Relaxed structures: In2PSb

In In2PSb, one In atom in 12 (site 4 of 6) was replaced by Al, Cd or Pb. All runs used one cell of 24 atoms, in which the atoms and the lattice relaxed.

In2PSb (Pm), relaxed in PBE0 (our DFT code):
{"group": "Pm", "cell": {"a": 6.203, "b": 4.386, "c": 13.197, "beta": 90.02}, "sites": [["In", "1a", 0.0221, 0, 0.3359], ["In", "1a", 0.0227, 0, 0.677], ["In", "1a", 0.9776, 0, 0.9834], ["In", "1b", 0.4744, 0.5, 0.5042], ["In", "1b", 0.4772, 0.5, 0.1805], ["In", "1b", 0.5218, 0.5, 0.8191], ["P", "1a", 0.75, 0, 0.8229], ["P", "1b", 0.2461, 0.5, 0.3411], ["P", "1b", 0.2523, 0.5, 0.6698], ["Sb", "1a", 0.7502, 0, 0.1671], ["Sb", "1a", 0.7519, 0, 0.5059], ["Sb", "1b", 0.2537, 0.5, 0.993]]}

In2PSb (Pm), relaxed in HSE06 (our DFT code):
{"group": "Pm", "cell": {"a": 6.209, "b": 4.392, "c": 13.21, "beta": 90.02}, "sites": [["In", "1a", 0.0221, 0, 0.3359], ["In", "1a", 0.0227, 0, 0.677], ["In", "1a", 0.9779, 0, 0.9834], ["In", "1b", 0.4744, 0.5, 0.5042], ["In", "1b", 0.4775, 0.5, 0.1806], ["In", "1b", 0.5218, 0.5, 0.8191], ["P", "1a", 0.7499, 0, 0.8229], ["P", "1b", 0.246, 0.5, 0.3411], ["P", "1b", 0.2523, 0.5, 0.6698], ["Sb", "1a", 0.7501, 0, 0.1671], ["Sb", "1a", 0.7518, 0, 0.5059], ["Sb", "1b", 0.2536, 0.5, 0.993]]}

In2PSb (Pm), relaxed in rev-vdW-DF2 (CP2K):
{"group": "Pm", "cell": {"a": 6.286, "b": 4.447, "c": 13.37, "beta": 90.04}, "sites": [["In", "1a", 0.0223, 0, 0.3359], ["In", "1a", 0.0243, 0, 0.6772], ["In", "1a", 0.9772, 0, 0.9817], ["In", "1b", 0.4743, 0.5, 0.505], ["In", "1b", 0.4763, 0.5, 0.182], ["In", "1b", 0.5227, 0.5, 0.8185], ["P", "1a", 0.7491, 0, 0.8218], ["P", "1b", 0.2451, 0.5, 0.3421], ["P", "1b", 0.2518, 0.5, 0.6702], ["Sb", "1a", 0.7505, 0, 0.1665], ["Sb", "1a", 0.7518, 0, 0.5062], ["Sb", "1b", 0.2546, 0.5, 0.993]]}

Al substituting for In (site 4 of 6) in In2PSb (Pm), 1 in 12, relaxed in r2SCAN (our DFT code):
24
Lattice="6.1751 4.382 0.0019 -6.1751 4.382 -0.0019 0.004 4.382 13.1328" pbc="T T T"
Sb -4.652 4.376 2.211
Sb 1.523 4.388 2.213
In 3.232 6.573 2.353
In -2.966 6.573 2.468
In -0.138 4.383 4.464
P 4.654 6.573 4.481
In -0.138 8.763 4.464
P -1.555 6.573 4.629
Sb 1.635 4.276 6.641
Al -2.879 6.573 6.628
In 3.225 6.573 6.624
Sb 1.635 8.87 6.641
P -1.586 6.573 8.655
In -0.136 4.38 8.836
P 4.62 6.573 8.8
In -0.136 8.766 8.836
In -3.23 6.573 10.675
In 2.954 6.573 10.773
P -4.641 8.768 10.782
P 1.535 8.76 10.783
In -6.042 8.758 12.906
In 0.133 8.77 12.908
Sb -1.578 6.573 12.988
Sb -1.588 10.955 13.097

Al substituting for In (site 4 of 6) in In2PSb (Pm), 1 in 12, relaxed in PBEsol (our DFT code):
24
Lattice="6.1538 4.355 0.0017 -6.1538 4.355 -0.0017 0.0037 4.355 13.0683" pbc="T T T"
Sb -4.639 4.349 2.196
Sb 1.514 4.361 2.198
In 3.228 6.533 2.347
In -2.95 6.533 2.461
In -0.138 4.356 4.443
In -0.138 8.709 4.443
P 4.64 6.533 4.464
P -1.544 6.533 4.604
Sb 1.627 4.25 6.611
Al -2.867 6.533 6.599
In 3.215 6.533 6.595
Sb 1.627 8.815 6.611
P -1.576 6.533 8.62
In -0.142 4.353 8.793
P 4.604 6.533 8.758
In -0.142 8.712 8.793
In -3.222 6.533 10.62
In 2.941 6.533 10.717
P -4.623 8.713 10.723
P 1.531 8.707 10.725
In -6.017 8.704 12.836
In 0.137 8.716 12.837
Sb -1.579 6.533 12.926
Sb -1.589 10.888 13.035

Al substituting for In (site 4 of 6) in In2PSb (Pm), 1 in 12, relaxed in r2SCAN+rVV10 (our DFT code):
24
Lattice="6.1471 4.363 0.0021 -6.1471 4.363 -0.0021 0.0044 4.363 13.0781" pbc="T T T"
Sb -4.631 4.356 2.2
Sb 1.516 4.37 2.202
In 3.222 6.545 2.344
In -2.95 6.545 2.461
In -0.137 4.365 4.443
In -0.137 8.724 4.443
P 4.635 6.545 4.465
P -1.545 6.545 4.612
Sb 1.626 4.257 6.614
Al -2.866 6.545 6.602
In 3.21 6.545 6.598
Sb 1.626 8.832 6.614
P -1.577 6.545 8.621
In -0.139 4.362 8.799
P 4.6 6.545 8.766
In -0.139 8.727 8.799
In -3.217 6.545 10.63
In 2.939 6.545 10.731
P -4.617 8.73 10.734
P 1.53 8.722 10.736
Sb -1.573 6.545 12.932
In -6.013 8.72 12.85
In 0.134 8.732 12.852
Sb -1.584 10.908 13.045

Al substituting for In (site 4 of 6) in In2PSb (Pm), 1 in 12, relaxed in PBE0 (our DFT code):
24
Lattice="6.167 4.3671 0.0016 -6.167 4.3671 -0.0016 0.0034 4.3671 13.1056" pbc="T T T"
Sb -4.645 4.361 2.207
Sb 1.522 4.373 2.209
In 3.228 6.551 2.346
In -2.96 6.551 2.457
In -0.136 4.367 4.453
P 4.646 6.551 4.47
In -0.136 8.734 4.453
P -1.553 6.551 4.612
Sb 1.628 4.263 6.627
Al -2.876 6.551 6.613
In 3.222 6.551 6.608
Sb 1.628 8.838 6.627
P -1.585 6.551 8.641
In -0.135 4.364 8.819
P 4.611 6.551 8.78
In -0.135 8.737 8.819
In -3.225 6.551 10.657
In 2.95 6.551 10.752
P -4.637 8.738 10.762
P 1.53 8.731 10.764
In -6.033 8.729 12.883
In 0.134 8.739 12.885
Sb -1.577 6.551 12.963
Sb -1.585 10.918 13.068

Al substituting for In (site 4 of 6) in In2PSb (Pm), 1 in 12, relaxed in HSE06 (our DFT code):
24
Lattice="6.1733 4.3727 0.0016 -6.1733 4.3727 -0.0016 0.0034 4.3727 13.1188" pbc="T T T"
Sb -4.65 4.367 2.21
Sb 1.523 4.379 2.211
In 3.23 6.559 2.349
In -2.964 6.559 2.46
In -0.136 4.373 4.458
P 4.651 6.559 4.474
In -0.136 8.746 4.458
P -1.554 6.559 4.618
Sb 1.631 4.268 6.634
Al -2.879 6.559 6.62
In 3.225 6.559 6.615
Sb 1.631 8.85 6.634
P -1.586 6.559 8.648
In -0.135 4.37 8.827
P 4.616 6.559 8.789
In -0.135 8.748 8.827
In -3.228 6.559 10.667
In 2.953 6.559 10.763
P -4.641 8.749 10.773
P 1.532 8.742 10.775
In -6.04 8.74 12.896
In 0.133 8.751 12.898
Sb -1.578 6.559 12.977
Sb -1.587 10.932 13.082

Al substituting for In (site 4 of 6) in In2PSb (Pm), 1 in 12, relaxed in rev-vdW-DF2 (CP2K):
24
Lattice="6.2432 4.4251 0.0022 -6.2432 4.4251 -0.0022 0.0047 4.4251 13.2734" pbc="T T T"
Sb -4.709 4.415 2.229
Sb 1.534 4.435 2.231
In 3.279 6.638 2.39
In -3 6.638 2.52
In -0.139 4.429 4.516
P 4.712 6.638 4.54
In -0.139 8.847 4.516
P -1.574 6.638 4.701
Sb 1.66 4.313 6.715
Al -2.91 6.638 6.706
In 3.264 6.638 6.703
Sb 1.66 8.962 6.715
P -1.606 6.638 8.739
In -0.144 4.425 8.928
P 4.674 6.638 8.899
In -0.144 8.851 8.928
In -3.267 6.638 10.777
In 2.985 6.638 10.886
P 1.555 8.846 10.885
P -4.689 8.854 10.883
In -6.105 8.841 13.024
In 0.139 8.859 13.026
Sb -1.599 6.638 13.122
Sb -1.615 11.063 13.247

Cd substituting for In (site 4 of 6) in In2PSb (Pm), 1 in 12, relaxed in r2SCAN (our DFT code):
24
Lattice="6.3228 4.2956 0.0021 -6.3228 4.2956 -0.0021 0.0045 4.2956 13.2512" pbc="T T T"
Sb -4.759 4.311 2.216
Sb 1.564 4.28 2.218
In -2.963 6.443 2.364
In 3.318 6.443 2.411
In -0.144 4.315 4.455
P -1.569 6.443 4.478
P 4.749 6.443 4.529
In -0.144 8.572 4.455
Sb 1.53 4.232 6.709
Cd -2.858 6.443 6.687
In 3.316 6.443 6.686
Sb 1.53 8.655 6.709
P -1.601 6.443 8.92
P 4.711 6.443 8.874
In -0.152 4.315 8.98
In -0.152 8.572 8.98
In 3.02 6.443 10.83
In -3.277 6.443 10.858
P -4.748 8.584 10.898
P 1.574 8.598 10.9
In -6.145 8.596 13.028
In 0.178 8.587 13.03
Sb -1.613 10.739 13.122
Sb -1.622 6.443 13.18

Cd substituting for In (site 4 of 6) in In2PSb (Pm), 1 in 12, relaxed in PBEsol (our DFT code):
24
Lattice="6.2928 4.2636 0.0024 -6.2928 4.2636 -0.0024 0.005 4.2636 13.1741" pbc="T T T"
Sb 1.552 4.246 2.203
Sb -4.741 4.281 2.201
In -2.944 6.395 2.358
In 3.302 6.395 2.403
In -0.141 4.279 4.432
In -0.141 8.511 4.432
P -1.56 6.395 4.465
P 4.724 6.395 4.51
In 3.29 6.395 6.65
Sb 1.53 4.18 6.671
Cd -2.832 6.395 6.651
Sb 1.53 8.61 6.671
P 4.686 6.395 8.822
In -0.151 4.28 8.924
P -1.594 6.395 8.861
In -0.151 8.511 8.924
In -3.261 6.395 10.791
In 3.005 6.395 10.764
P -4.725 8.519 10.828
P 1.568 8.535 10.83
In -6.114 8.532 12.945
In 0.179 8.522 12.948
Sb -1.611 10.659 13.048
Sb -1.621 6.395 13.104

Cd substituting for In (site 4 of 6) in In2PSb (Pm), 1 in 12, relaxed in r2SCAN+rVV10 (our DFT code):
24
Lattice="6.3009 4.2652 0.0016 -6.3009 4.2652 -0.0016 0.0033 4.2652 13.205" pbc="T T T"
Sb 1.554 4.249 2.209
Sb -4.747 4.282 2.207
In -2.945 6.398 2.355
In 3.311 6.398 2.407
In -0.141 4.283 4.44
In -0.141 8.513 4.44
P -1.565 6.398 4.466
P 4.73 6.398 4.519
Sb 1.523 4.195 6.687
Cd -2.841 6.398 6.666
In 3.301 6.398 6.664
Sb 1.523 8.6 6.687
P 4.69 6.398 8.842
In -0.152 4.283 8.947
P -1.598 6.398 8.891
In -0.152 8.513 8.947
In -3.267 6.398 10.821
In 3.007 6.398 10.788
P -4.735 8.523 10.857
P 1.566 8.538 10.858
In -6.12 8.535 12.98
In 0.181 8.525 12.981
Sb -1.624 6.398 13.137
Sb -1.614 10.663 13.074

Cd substituting for In (site 4 of 6) in In2PSb (Pm), 1 in 12, relaxed in HSE06 (our DFT code):
24
Lattice="6.3077 4.29 0.0022 -6.3077 4.29 -0.0022 0.0047 4.29 13.2613" pbc="T T T"
Sb -4.752 4.308 2.217
Sb 1.556 4.272 2.219
In -2.944 6.435 2.364
In 3.317 6.435 2.417
In -0.141 4.307 4.468
P -1.562 6.435 4.479
P 4.733 6.435 4.538
In -0.141 8.563 4.468
Sb 1.525 4.225 6.716
Cd -2.857 6.435 6.691
In 3.292 6.435 6.692
Sb 1.525 8.645 6.716
P -1.597 6.435 8.927
P 4.696 6.435 8.874
In -0.15 4.309 8.981
In -0.15 8.561 8.981
In 3.015 6.435 10.83
In -3.267 6.435 10.863
P -4.739 8.573 10.906
P 1.569 8.587 10.908
In -6.121 8.586 13.038
In 0.186 8.575 13.04
Sb -1.612 10.725 13.131
Sb -1.624 6.435 13.194

Cd substituting for In (site 4 of 6) in In2PSb (Pm), 1 in 12, relaxed in rev-vdW-DF2 (CP2K):
24
Lattice="6.4172 4.3198 0.0022 -6.4172 4.3198 -0.0022 0.0046 4.3198 13.4209" pbc="T T T"
Sb -4.837 4.336 2.241
Sb 1.58 4.303 2.243
In -2.992 6.48 2.4
In 3.382 6.48 2.459
In -0.144 4.339 4.516
P -1.595 6.48 4.545
In -0.144 8.62 4.516
P 4.82 6.48 4.602
Sb 1.547 4.244 6.801
Cd -2.889 6.48 6.781
In 3.363 6.48 6.779
Sb 1.547 8.716 6.801
P -1.629 6.48 9.039
P 4.777 6.48 8.988
In -0.159 4.337 9.099
In -0.159 8.622 9.099
In -3.329 6.48 10.99
In 3.064 6.48 10.953
P -4.821 8.632 11.024
P 1.597 8.647 11.026
In -6.223 8.647 13.177
In 0.194 8.633 13.18
Sb -1.658 6.48 13.349
Sb -1.644 10.8 13.283

Pb substituting for In (site 4 of 6) in In2PSb (Pm), 1 in 12, relaxed in r2SCAN (our DFT code):
24
Lattice="6.2494 4.4079 -0.0019 -6.2494 4.4079 0.0019 -0.0041 4.4079 13.3745" pbc="T T T"
Sb -4.674 4.411 2.217
Sb 1.576 4.405 2.215
In -2.967 6.612 2.305
In 3.27 6.612 2.438
In -0.137 4.408 4.441
P -1.51 6.612 4.397
In -0.137 8.815 4.441
P 4.719 6.612 4.565
Pb -2.984 6.612 6.743
In 3.329 6.612 6.744
Sb 1.453 4.519 6.774
Sb 1.453 8.705 6.774
P 4.674 6.612 8.96
In -0.15 4.409 9.114
P -1.555 6.612 9.124
In -0.15 8.815 9.114
In 2.982 6.612 10.933
In -3.269 6.612 11.042
P -4.68 8.815 11.028
P 1.569 8.816 11.026
In -6.109 8.822 13.155
In 0.141 8.809 13.153
Sb -1.57 11.02 13.21
Sb -1.583 6.612 13.335

Pb substituting for In (site 4 of 6) in In2PSb (Pm), 1 in 12, relaxed in PBEsol (our DFT code):
24
Lattice="6.2173 4.385 -0.0015 -6.2173 4.385 0.0015 -0.0031 4.385 13.2867" pbc="T T T"
Sb -4.651 4.385 2.197
Sb 1.566 4.385 2.195
In -2.956 6.577 2.309
In 3.258 6.577 2.422
In -0.134 4.387 4.411
P -1.506 6.577 4.396
In -0.134 8.768 4.411
P 4.705 6.577 4.533
Sb 1.451 4.509 6.73
Pb -2.986 6.577 6.703
In 3.334 6.577 6.703
Sb 1.451 8.646 6.73
P 4.657 6.577 8.91
P -1.549 6.577 9.046
In -0.15 4.387 9.052
In -0.15 8.768 9.052
In 2.966 6.577 10.866
P -4.653 8.771 10.95
P 1.564 8.769 10.948
In -3.257 6.577 10.957
In -6.079 8.776 13.061
In 0.138 8.764 13.059
Sb -1.567 10.962 13.136
Sb -1.577 6.577 13.238

Pb substituting for In (site 4 of 6) in In2PSb (Pm), 1 in 12, relaxed in r2SCAN+rVV10 (our DFT code):
24
Lattice="6.2173 4.387 -0.0019 -6.2173 4.387 0.0019 -0.004 4.387 13.3185" pbc="T T T"
Sb -4.651 4.391 2.206
Sb 1.566 4.383 2.204
In -2.948 6.581 2.292
In 3.254 6.581 2.433
In -0.134 4.386 4.422
P -1.501 6.581 4.381
In -0.134 8.775 4.422
P 4.697 6.581 4.549
Sb 1.446 4.496 6.746
Pb -2.964 6.581 6.716
In 3.313 6.581 6.717
Sb 1.446 8.665 6.746
P 4.65 6.581 8.922
In -0.152 4.387 9.075
P -1.547 6.581 9.088
In -0.152 8.775 9.075
In 2.964 6.581 10.884
In -3.255 6.581 10.999
P -4.655 8.774 10.979
P 1.562 8.774 10.977
In -6.077 8.782 13.098
In 0.141 8.766 13.096
Sb -1.564 10.968 13.15
Sb -1.578 6.581 13.282

Pb substituting for In (site 4 of 6) in In2PSb (Pm), 1 in 12, relaxed in HSE06 (our DFT code):
24
Lattice="6.2404 4.3955 -0.002 -6.2404 4.3955 0.002 -0.0043 4.3955 13.3758" pbc="T T T"
Sb -4.667 4.4 2.217
Sb 1.573 4.391 2.215
In -2.955 6.593 2.294
In 3.264 6.593 2.444
In -0.135 4.399 4.441
P -1.52 6.593 4.401
In -0.135 8.788 4.441
P 4.713 6.593 4.567
Pb -2.984 6.593 6.742
In 3.326 6.593 6.743
Sb 1.45 4.507 6.774
Sb 1.45 8.68 6.774
P 4.667 6.593 8.955
In -0.148 4.4 9.114
P -1.567 6.593 9.115
In -0.148 8.787 9.114
In 2.983 6.593 10.929
P -4.675 8.791 11.032
P 1.565 8.791 11.03
In -3.257 6.593 11.053
In -6.098 8.799 13.159
In 0.143 8.783 13.157
Sb -1.566 10.989 13.203
Sb -1.58 6.593 13.349

Pb substituting for In (site 4 of 6) in In2PSb (Pm), 1 in 12, relaxed in rev-vdW-DF2 (CP2K):
24
Lattice="6.3157 4.4602 -0.0019 -6.3157 4.4602 0.0019 -0.004 4.4602 13.5031" pbc="T T T"
Sb -4.724 4.461 2.231
Sb 1.592 4.459 2.229
In -3.001 6.69 2.355
In 3.309 6.69 2.468
In -0.137 4.461 4.484
P -1.528 6.69 4.474
In -0.137 8.92 4.484
P 4.779 6.69 4.611
Sb 1.476 4.586 6.842
Pb -3.044 6.69 6.813
In 3.39 6.69 6.818
Sb 1.476 8.795 6.842
P 4.733 6.69 9.058
In -0.156 4.465 9.202
P -1.579 6.69 9.192
In -0.156 8.915 9.202
In 3.017 6.69 11.042
In -3.316 6.69 11.13
P -4.727 8.924 11.122
P 1.589 8.916 11.12
In -6.175 8.93 13.263
In 0.14 8.91 13.261
Sb -1.606 6.69 13.449
Sb -1.587 11.15 13.351
